Orthorhombic CrFePd8Au2 from first principles

This crystal was derived from FePd4Au (Pmmm) by replacing 50% of the Fe by Cr in an ordered pattern.

r2SCAN: meta-GGA DFT (our DFT code), gave the structure
HSE06: hybrid DFT (our DFT code), relaxed for itself
PBEsol: plane-wave DFT (our DFT code), relaxed for itself

Computing times, on virtual CPUs of a shared AMD EPYC server
Method | k-points | One run
r2SCAN (our DFT code) | 7×7×7 | 2.8 min on 2 CPUs
PBEsol (our DFT code) | 7×7×7 | 1.7 min on 2 CPUs
v2-sregTM (VASP) | 7×7×7 | not given
r2SCAN (our DFT code, second run) | 7×7×7 | 1.8 min on 6 CPUs
HISS (our DFT code) | 7×7×7 | 2 min on 16 CPUs
HSE06 (our DFT code) | 7×7×7 | 2.8 min on 16 CPUs
PBEsol+DMFT (w2dynamics) | 8×8×8 | not given
One run is the wall time to compute the 12-atom cell from scratch, at fixed geometry with those k-points, plus any analysis of its bands, orbitals and charges, which differs between methods. DMFT's k-points and times are for primitive cells, which can have fewer atoms, and one run covers its bands and all the iterations of its loop.

r2SCAN tends to overstate a metal's moments. HSE06 tends to make a metal's bands too wide and its moments too large, so a GGA is often nearer to measurement. Bulk CrFePd8Au2 was computed with parallel spins. At its relaxed geometry under PBEsol, the lower of two antiparallel starts ends about 155 meV per magnetic atom lower, so the moment, gap and stability given are not the ground state's.

Property | Method and value
Formation energy (eV/atom) | r2SCAN gives −0.102, HSE06 gives −0.213, PBEsol gives −0.033
Spin moment per atom (μB) | r2SCAN gives 0.65, HSE06 gives 0.67, PBEsol gives 0.56
Volume per atom (Å³) | r2SCAN gives 15.15, HSE06 gives 15.40, PBEsol gives 14.64
Bulk modulus (GPa) | PBEsol gives 187

It has no band gap in r2SCAN. It has none in HISS or HSE06 either. The machine-learned potential PET-OMat-S disagrees on the bulk modulus, giving 134 GPa. Dynamical mean-field theory (PBEsol+DMFT in w2dynamics; U = 4.5 eV and J = 0.7 eV on Cr d; U = 6.6 eV and J = 0.82 eV on Fe d; U = 5.1 eV and J = 0.7 eV on Pd d) describes the paramagnet at 600 K. Such results depend on U and J. The paramagnet is a bad metal, in which d electrons of Cr and Fe scatter too strongly to form quasiparticles, so it has no mass enhancement. It has unscreened d moments of up to 4.2 μB.

At 0 K, r2SCAN finds no imaginary vibration at the zone centre. Its r2SCAN energy of mixing from FePd4Au and CrPd4Au in the Pmmm structure is +8 meV/atom.

data_CrFePd8Au2
_symmetry_space_group_name_H-M 'Fmmm'
_symmetry_Int_Tables_number 69
_cell_length_a 5.664
_cell_length_b 7.658
_cell_length_c 16.767
_cell_angle_alpha 90
_cell_angle_beta 90
_cell_angle_gamma 90
loop_
_atom_site_label
_atom_site_fract_x
_atom_site_fract_y
_atom_site_fract_z
Cr1 0 0 0
Fe1 0 0 0.5
Pd1 0 0 0.1621
Pd2 0 0 0.3387
Pd3 0.25 0.25 0.079
Au1 0.25 0.25 0.25